Tetragonal CaMgH4 from first principles

CaMgH4 was derived from CaF2 (Fm-3m) by replacing 50% of the Ca by Mg in an ordered pattern, then replacing F by H.

Method
GPAW relaxed the cell in PBEsol, with GPAW's PBE PAW data sets, plane waves to 600 eV, Gaussian smearing of 0.1 eV. A copy was also relaxed with the machine-learned potential PET-MAD-S 1.6.

Computing times, on virtual CPUs of a shared server
Method | k-points | One run
PBEsol (GPAW) | 12×12×9 | 3.2 min on 2 CPUs
r2SCAN (VASP) | 12×12×9 | not given
PET-MAD-S 1.6 | n/a | under 1 s on 1 CPU
One run is the wall time to compute the 6-atom cell from scratch, at fixed geometry with those k-points, plus any analysis of its bands, orbitals and charges, which differs between methods.

A machine-learned potential finds that this structure, once disturbed, distorts and gains at least 33 meV per atom. The density of states is a broadened average over interpolated bands, and can be 20% or more from the value at the Fermi level itself.

Structure
The crystal is tetragonal (P4/mmm). Its primitive cell in extended XYZ format, in Å:
6
Lattice="2.5109 -2.5109 0 2.5109 2.5109 0 0 0 5.0736" pbc="T T T"
H 1.255 1.255 3.709
H 1.255 -1.255 1.365
H 1.255 1.255 1.365
H 1.255 -1.255 3.709
Ca 0 0 0
Mg 2.511 0 2.537

Stability
At 0 K, PBEsol finds almost no stiffness against one strain.

Properties
Property | Method and value
Formation energy (eV/atom) | PBEsol gives −0.336, PET-MAD-S 1.6 gives −0.361
Volume per atom (Å³) | PBEsol gives 10.66, PET-MAD-S 1.6 gives 10.68
Density of states at E_F (states/eV per atom) | PBEsol gives 0.06

It has no band gap in PBEsol, and the states at the Fermi level are mainly H s and Ca d.